Relaxed structures: ZrSe2Cl2

In ZrSe2Cl2, every Zr atom was replaced by Ti or Hf. Each began in the structure of ZrSe2Cl2, and the atoms and the lattice relaxed within its symmetry.

ZrSe2Cl2 (P-1), relaxed in rVV10 (our DFT code):
{"group": "P-1", "cell": {"a": 6.544, "b": 6.97, "c": 7.129, "alpha": 91.27, "beta": 112.37, "gamma": 117.74}, "sites": [["Cl", "2i", 0.1605, 0.9883, 0.2343], ["Cl", "2i", 0.2725, 0.8692, 0.7643], ["Se", "2i", 0.2707, 0.5351, 0.1281], ["Se", "2i", 0.3172, 0.4118, 0.662], ["Zr", "2i", 0.3537, 0.2107, 0.0001]]}

ZrSe2Cl2 (P-1), relaxed in HSE06+D3 (VASP):
{"group": "P-1", "cell": {"a": 6.491, "b": 6.894, "c": 7.304, "alpha": 90.0, "beta": 112.19, "gamma": 117.97}, "sites": [["Cl", "2i", 0.1514, 0.9856, 0.2248], ["Cl", "2i", 0.2828, 0.8786, 0.775], ["Se", "2i", 0.2699, 0.5298, 0.12], ["Se", "2i", 0.3297, 0.4227, 0.6791], ["Zr", "2i", 0.3543, 0.2104, 0]]}

TiSe2Cl2 (P-1), relaxed in rVV10 (our DFT code):
{"group": "P-1", "cell": {"a": 6.396, "b": 6.694, "c": 6.955, "alpha": 92.16, "beta": 110.92, "gamma": 118.32}, "sites": [["Cl", "2i", 0.1634, 0.9918, 0.2266], ["Cl", "2i", 0.271, 0.8682, 0.7715], ["Se", "2i", 0.277, 0.5363, 0.1272], ["Se", "2i", 0.3122, 0.407, 0.6678], ["Ti", "2i", 0.3543, 0.2112, 0.0004]]}

TiSe2Cl2 (P-1), relaxed in HSE06+D3 (VASP):
{"group": "P-1", "cell": {"a": 6.321, "b": 6.603, "c": 7.094, "alpha": 91.29, "beta": 110.75, "gamma": 118.51}, "sites": [["Cl", "2i", 0.1558, 0.9907, 0.2185], ["Cl", "2i", 0.2796, 0.8755, 0.7808], ["Se", "2i", 0.2756, 0.5321, 0.1179], ["Se", "2i", 0.3236, 0.416, 0.6845], ["Ti", "2i", 0.3549, 0.2114, 0.0001]]}

HfSe2Cl2 (P-1), relaxed in rVV10 (our DFT code):
{"group": "P-1", "cell": {"a": 6.493, "b": 6.924, "c": 7.132, "alpha": 90.79, "beta": 112.36, "gamma": 117.7}, "sites": [["Cl", "2i", 0.159, 0.9882, 0.2316], ["Cl", "2i", 0.2763, 0.8748, 0.7675], ["Hf", "2i", 0.3546, 0.2123, 0.0002], ["Se", "2i", 0.2682, 0.5334, 0.1266], ["Se", "2i", 0.316, 0.415, 0.6625]]}

HfSe2Cl2 (P-1), relaxed in HSE06+D3 (VASP):
{"group": "P-1", "cell": {"a": 6.42, "b": 6.83, "c": 7.287, "alpha": 89.12, "beta": 67.68, "gamma": 62.1}, "sites": [["Cl", "2i", 0.1499, 0.0168, 0.778], ["Cl", "2i", 0.2865, 0.1142, 0.2219], ["Hf", "2i", 0.355, 0.7884, 0.9999], ["Se", "2i", 0.2671, 0.4728, 0.8809], ["Se", "2i", 0.3286, 0.5714, 0.3208]]}

TiSe2Cl2 (P-1), held on the lattice of ZrSe2Cl2, relaxed in r2SCAN+D3(BJ) (our DFT code):
{"group": "P-1", "cell": {"a": 6.485, "b": 6.905, "c": 7.151, "alpha": 90.76, "beta": 112.13, "gamma": 117.86}, "sites": [["Cl", "2i", 0.1643, 0.9949, 0.218], ["Cl", "2i", 0.2782, 0.8854, 0.7822], ["Se", "2i", 0.2814, 0.5286, 0.1136], ["Se", "2i", 0.3203, 0.4193, 0.6831], ["Ti", "2i", 0.3545, 0.21, 0.0005]]}

TiSe2Cl2 (P-1), held on the lattice of ZrSe2Cl2, relaxed in rVV10 (our DFT code):
{"group": "P-1", "cell": {"a": 6.544, "b": 6.97, "c": 7.13, "alpha": 91.26, "beta": 112.37, "gamma": 117.74}, "sites": [["Cl", "2i", 0.1675, 0.9966, 0.2222], ["Cl", "2i", 0.275, 0.8815, 0.7771], ["Se", "2i", 0.28, 0.5301, 0.1139], ["Se", "2i", 0.3144, 0.4134, 0.6741], ["Ti", "2i", 0.3538, 0.2093, 0.0006]]}

TiSe2Cl2 (P-1), held on the lattice of ZrSe2Cl2, relaxed in HSE06+D3 (VASP):
{"group": "P-1", "cell": {"a": 6.491, "b": 6.894, "c": 7.304, "alpha": 89.78, "beta": 67.69, "gamma": 62.03}, "sites": [["Cl", "2i", 0.1597, 0.0074, 0.7875], ["Cl", "2i", 0.2842, 0.1082, 0.2123], ["Se", "2i", 0.2808, 0.4743, 0.8929], ["Se", "2i", 0.3256, 0.5735, 0.3056], ["Ti", "2i", 0.3549, 0.7894, 0.9996]]}
